Relaxed structures: GaAlO3

Biaxial strain was applied to GaAlO3 in the (0001) plane. Positive strain is tensile. The atoms and the rest of the lattice relaxed, so that the only stress is the imposed one.

GaAlO3 (R3), +0.75% biaxial strain in the (0001) plane, relaxed in PBE (VASP):
{"group": "R3", "cell": {"a": 5.033, "c": 13.595}, "sites": [["Al", "3a", 0, 0, 0.4963], ["Al", "3a", 0, 0, 0.694], ["Ga", "3a", 0, 0, 0.0055], ["Ga", "3a", 0, 0, 0.2949], ["O", "9b", 0.0013, 0.6929, 0.4118], ["O", "9b", 0.015, 0.3011, 0.5913]]}

GaAlO3 (R3), +1.5% biaxial strain in the (0001) plane, relaxed in PBE (VASP):
{"group": "R3", "cell": {"a": 5.07, "c": 13.548}, "sites": [["Al", "3a", 0, 0, 0.4963], ["Al", "3a", 0, 0, 0.6944], ["Ga", "3a", 0, 0, 0.0054], ["Ga", "3a", 0, 0, 0.2945], ["O", "9b", 0.0012, 0.6932, 0.4117], ["O", "9b", 0.0141, 0.3002, 0.5914]]}

GaAlO3 (R3), +2.25% biaxial strain in the (0001) plane, relaxed in PBE (VASP):
{"group": "R3", "cell": {"a": 5.108, "c": 13.501}, "sites": [["Al", "3a", 0, 0, 0.4962], ["Al", "3a", 0, 0, 0.6947], ["Ga", "3a", 0, 0, 0.0054], ["Ga", "3a", 0, 0, 0.294], ["O", "9b", 0.0011, 0.6934, 0.4116], ["O", "9b", 0.0133, 0.2994, 0.5916]]}

GaAlO3 (R3), +2.25% biaxial strain in the (0001) plane, other dimensions held, relaxed in PBE (VASP):
{"group": "R3", "cell": {"a": 5.108, "c": 13.647}, "sites": [["Al", "3a", 0, 0, 0.4963], ["Al", "3a", 0, 0, 0.6938], ["Ga", "3a", 0, 0, 0.0054], ["Ga", "3a", 0, 0, 0.2952], ["O", "9b", 0.0016, 0.694, 0.4112], ["O", "9b", 0.0129, 0.299, 0.5919]]}
